Crystal record: Ba2ErNi3O8 (P4/mmm)

The starting structure is that of Ba2PrCu3O8 (P4/mmm), with Pr replaced by Er, and Cu replaced by Ni.

Method
VASP relaxed the atoms and the lattice in PBE+U, with PBE PAW potentials (O, Ni_pv, Ba_sv_GW, Er_3), a 520 eV cutoff, Gaussian smearing of 0.05 eV, U = 6.2 eV on Ni d and 6×6×2 k-points along the computed cell's own vectors. r2SCAN was run once at that geometry, with no U, from the same starting spins. The spins are collinear and spin–orbit coupling is left out, so no moment has an orbital part. An atom's moment is the part within a sphere round it, so the atoms' moments needn't add up to the cell's. In a test, such moments on V to Ni lay typically 0.2 to 0.4 μB from measured ordered moments. In a test, a search of spin orders like the one below ended with antiparallel spins for three in four known antiferromagnets, and with parallel ones for seven in eight ferromagnets.

Computing times, on virtual CPUs of a shared server
Method | k-points | Work | Runs | Total CPU time
PBE+U (VASP) | 6×6×2 | 1 cell of 14 atoms, relaxed | 18 | 29 h
r2SCAN (VASP) | 6×6×2 | 1 cell of 14 atoms, fixed geometry | 1 | 2.2 h
A total includes any relaxation, mostly from another method's geometry, and further runs for band edges, spin states, other properties or references, whose cells and meshes can differ.

The 4f electrons of Er are frozen in the core, as in Er³⁺, so no computed moment includes theirs. By Hund's rules the free ion has 9 μB, from spin and orbit together, and a crystal's field can lower that. In a metal, r2SCAN tends to overstate moments. The PBE+U formation energy is against the pure elements, each relaxed by the same method but with no U on Ni. It includes the fitted corrections of Wang et al. (2021) that the Materials Project uses: −0.687 eV for each O and −2.541 eV for each Ni. In a test on known compounds, such values lay typically 0.05 eV per atom from measured enthalpies, and over 0.18 in one case of ten. It doesn't show whether the crystal is stable against other compounds.

Structure
The crystal is tetragonal, P4/mmm (No. 123), with a = 3.921 Å, c = 11.548 Å. These and the sites are of the conventional cell, and the computed one has 14 atoms.

Element | Site | Position | Spin moment in PBE+U, without the 4f electrons of Er (μB) | Spin moment in r2SCAN, without the 4f electrons of Er (μB)
O | 4i | 0, 1/2, 0.3804 | −0.08 | −0.01
O | 2f | 0, 1/2, 0 | −0.35 | −0.19
O | 2h | 1/2, 1/2, 0.1730 | −0.22 | −0.07
Ni | 2h | 1/2, 1/2, 0.3442 | 1.61 | 1.27
Ni | 1c | 1/2, 1/2, 0 | 1.41 | 0.94
Ba | 2g | 0, 0, 0.1715 | 0.00 | 0.00
Er | 1b | 0, 0, 1/2 | 0.02 | 0.01

Results
Property | Method and value
Net spin moment of the 14-atom cell, without the 4f electrons of Er | PBE+U gives 3.00 μB, r2SCAN gives 2.99 μB
Formation energy | PBE+U gives −2.123 eV/atom
Volume | PBE+U gives 12.68 Å³ per atom

In PBE+U the state given has antiparallel spins that don't cancel, and no gap or one of under 0.1 eV. Its spins started with sizes of 1 μB on Ni. The crystal was first relaxed from a start with parallel spins, and two other patterns of signs were then tried at that geometry. The first state is the one given. The nearest other had antiparallel spins that cancel, and lay 32 meV per atom of Ni above it. An order that wasn't tried may lie lower. The relaxation kept the symmetry of the atoms and their starting spins. Any distortions of under 0.02 Å were then averaged out.